Crystal record: CaMoO3 (Cmcm)

The starting structure is that of CaIrO3 (Cmcm), with Ir replaced by Mo.

Method
Structure relaxed by PBEsol in the program VASP. Relaxed separately: the machine-learned potential PET-OMat-S.

Computing times, on virtual CPUs of a shared server
Method | k-points | One run
PBEsol (VASP) | 11×11×4 | 3.4 min on 4 CPUs
PET-OMat-S | n/a | under 1 s on 1 CPU
One run is the wall time to compute the 10-atom cell from scratch, at fixed geometry with those k-points, plus any analysis of its bands, orbitals and charges, which differs between methods.

A machine-learned potential finds that this structure, once disturbed, distorts and gains at least 6 meV per atom. The density of states is a broadened average over interpolated bands, and can be 20% or more from the value at the Fermi level itself.

Properties
Method | Formation energy (eV/atom) | Volume per atom (Å³) | Density of states at E_F (states/eV per atom)
PBEsol | −2.437 | 11.06 | 0.44
PET-OMat-S | n/a | 12.22 | n/a

It has no band gap in PBEsol, and the states at the Fermi level are mainly Mo d and O p.

Stability
At 0 K, PET-OMat-S finds it unstable, with imaginary vibration at the zone centre (down to 438i cm⁻¹).

Structure
data_CaMoO3
_symmetry_space_group_name_H-M 'Cmcm'
_symmetry_Int_Tables_number 63
_cell_length_a 2.912
_cell_length_b 10.24
_cell_length_c 7.42
_cell_angle_alpha 90
_cell_angle_beta 90
_cell_angle_gamma 90
loop_
_atom_site_label
_atom_site_fract_x
_atom_site_fract_y
_atom_site_fract_z
O1 0 0.1377 0.0561
O2 0 0.4444 0.25
Ca1 0 0.245 0.75
Mo1 0 0.5 0